PtRuGeSi (Pmc21)

PtRuGeSi was built from PtNiGeSi (Pmc21; itself made from PdNiSi2 by substitution) by replacing Ni by Ru.

How was it computed?
The geometry is from PBEsol (Quantum ESPRESSO, 45 Ry cutoff) under symmetry constraints. Values from the machine-learned potential SevenNet-0 and PBE (VASP) follow a separate relaxation.

Computing times, on virtual CPUs of a shared server
Method | k-points | One run
PBEsol (Quantum ESPRESSO) | 11×7×7 | 83 s on 8 CPUs
PBE (VASP) | 11×7×7 | not given
r2SCAN (VASP) | 11×7×7 | not given
SevenNet-0 | n/a | under 1 s on 1 CPU
One run is the wall time to compute the 8-atom cell from scratch, at fixed geometry with those k-points, plus any analysis of its bands, orbitals and charges, which differs between methods.

The density of states is a broadened average over interpolated bands, and can be 20% or more from the value at the Fermi level itself. The orbitals' densities at the program's own Fermi level add up to more than the PBEsol density of states. Two such values in three are over 10% too low, and some by half.

Where are the atoms?
The crystal is orthorhombic (Pmc21). Its primitive cell in JSON:
{"lattice_angstrom": [[3.1856, 0.0, 0.0], [0.0, 6.427, 0.0], [0.0, 0.0, 5.6992]], "species": ["Si", "Si", "Ru", "Ru", "Ge", "Ge", "Pt", "Pt"], "fractional": [[0.0, 0.1754, 0.6938], [0.0, 0.8246, 0.1938], [0.5, 0.9512, 0.4961], [0.5, 0.0488, 0.9961], [0.5, 0.3017, 0.3181], [0.5, 0.6983, 0.8181], [0.0, 0.5561, 0.492], [0.0, 0.4439, 0.992]]}

What does the calculation predict?
Formation energy (eV/atom): PBEsol gives −0.565, SevenNet-0 gives −0.556, PBE gives −0.509
Volume per atom (Å³): PBEsol gives 14.59, SevenNet-0 gives 15.45, PBE gives 15.15
Bulk modulus (GPa): SevenNet-0 gives 102
Density of states at E_F (states/eV per atom): PBEsol gives 0.11, PBE gives 0.11

It has no band gap in PBEsol, and the states at the Fermi level are mainly Ru d and Pt d.

What is known of its stability?
At 0 K, SevenNet-0 finds no imaginary vibration in a supercell of 16 atoms.